Relaxed structures: CdInAlO4

One point defect at a time was put into strained CdInAlO4: Cd vacancy; In vacancy; Al-on-In antisite. The perfect cell has 28 atoms. Its lattice was held, and the atoms relaxed.

CdInAlO4 (Cm), under -1.6% of biaxial strain in the (11-20) plane (on the ordered crystal's own axes), relaxed in PBEsol (VASP):
{"group": "Cm", "cell": {"a": 5.659, "b": 3.386, "c": 9.054, "beta": 102.03}, "sites": [["Al", "2a", 0.2858, 0.5, 0.3521], ["Cd", "2a", 0.2251, 0, 0.6657], ["In", "2a", 0.0086, 0, 0.0288], ["O", "2a", 0.1204, 0, 0.3465], ["O", "2a", 0.2097, 0.5, 0.1416], ["O", "2a", 0.3024, 0, 0.9069], ["O", "2a", 0.348, 0.5, 0.5584]]}

A neutral Cd vacancy in CdInAlO4 (Cm), under -1.6% of biaxial strain in the (11-20) plane (on the ordered crystal's own axes), 28-atom cell, spin-polarized, relaxed in PBEsol (VASP):
27
Lattice="1.1792 -5.5352 -3.3863 1.1792 -5.5352 3.3863 -9.0543 -0.0001 0" pbc="T T T"
In -7.068 -8.269 -1.668
O -4.277 -7.635 -1.694
Cd -1.548 -7.087 -1.711
O 0.545 -6.63 -1.681
O -6.805 -4.393 -1.69
Al -5.014 -3.944 -1.691
O -3.219 -3.639 -1.715
In -6.548 -11.024 0
O -3.649 -10.39 0
O 1.197 -9.367 0
O -6.228 -7.095 0
Al -4.422 -6.724 0
O -2.628 -6.378 0
In -7.651 -5.49 0
O -4.835 -4.851 0
Cd -2.112 -4.289 0
O -0.015 -3.852 0
O -7.443 -1.576 0
Al -5.62 -1.196 0
O -3.831 -0.81 0
In -7.068 -8.269 1.668
O -4.277 -7.635 1.694
Cd -1.548 -7.087 1.711
O 0.545 -6.63 1.681
O -6.805 -4.393 1.69
Al -5.014 -3.944 1.691
O -3.219 -3.639 1.715

A neutral In vacancy in CdInAlO4 (Cm), under -1.6% of biaxial strain in the (11-20) plane (on the ordered crystal's own axes), 28-atom cell, spin-polarized, relaxed in PBEsol (VASP):
27
Lattice="1.1792 -5.5352 -3.3863 1.1792 -5.5352 3.3863 -9.0543 -0.0001 0" pbc="T T T"
In -7.015 -8.252 -1.705
O -4.224 -7.612 -1.682
Cd -1.543 -7.061 -1.714
Al -5.055 -3.953 -1.704
O -3.254 -3.633 -1.729
O -6.81 -4.326 -1.573
O 0.5 -6.779 -1.476
O -3.716 -10.402 0
Cd -0.864 -9.827 0
O 1.115 -9.229 0
O -6.192 -7.115 0
Al -4.421 -6.721 0
O -2.634 -6.355 0
In -7.654 -5.493 0
O -4.802 -4.85 0
Cd -2.125 -4.256 0
O -0.061 -3.859 0
O -7.38 -1.695 0
Al -5.659 -1.19 0
O -3.853 -0.813 0
O 0.5 -6.779 1.476
O -6.81 -4.326 1.573
In -7.015 -8.252 1.705
O -4.224 -7.612 1.682
Cd -1.543 -7.061 1.714
Al -5.055 -3.953 1.704
O -3.254 -3.633 1.729

A neutral Al-on-In antisite in CdInAlO4 (Cm), under -1.6% of biaxial strain in the (11-20) plane (on the ordered crystal's own axes), 28-atom cell, relaxed in PBEsol (VASP):
28
Lattice="1.1792 -5.5352 -3.3863 1.1792 -5.5352 3.3863 -9.0543 -0.0001 0" pbc="T T T"
O -6.857 -4.464 -1.865
O 0.614 -6.552 -1.832
In -7.009 -8.257 -1.7
O -4.37 -7.661 -1.703
Cd -1.473 -7.03 -1.703
Al -5.038 -3.964 -1.726
O -3.226 -3.585 -1.682
Al -6.465 -11.025 0
O -3.601 -10.375 0
Cd -0.915 -9.848 0
O 1.238 -9.562 0
O -6.293 -7.152 0
Al -4.461 -6.73 0
O -2.663 -6.392 0
In -7.578 -5.467 0
O -4.959 -4.868 0
Cd -2.1 -4.291 0
O 0.032 -3.863 0
O -7.518 -1.419 0
Al -5.651 -1.163 0
O -3.839 -0.879 0
In -7.009 -8.257 1.7
O -4.37 -7.661 1.703
Cd -1.473 -7.03 1.703
Al -5.038 -3.964 1.726
O -3.226 -3.585 1.682
O 0.614 -6.552 1.832
O -6.857 -4.464 1.865
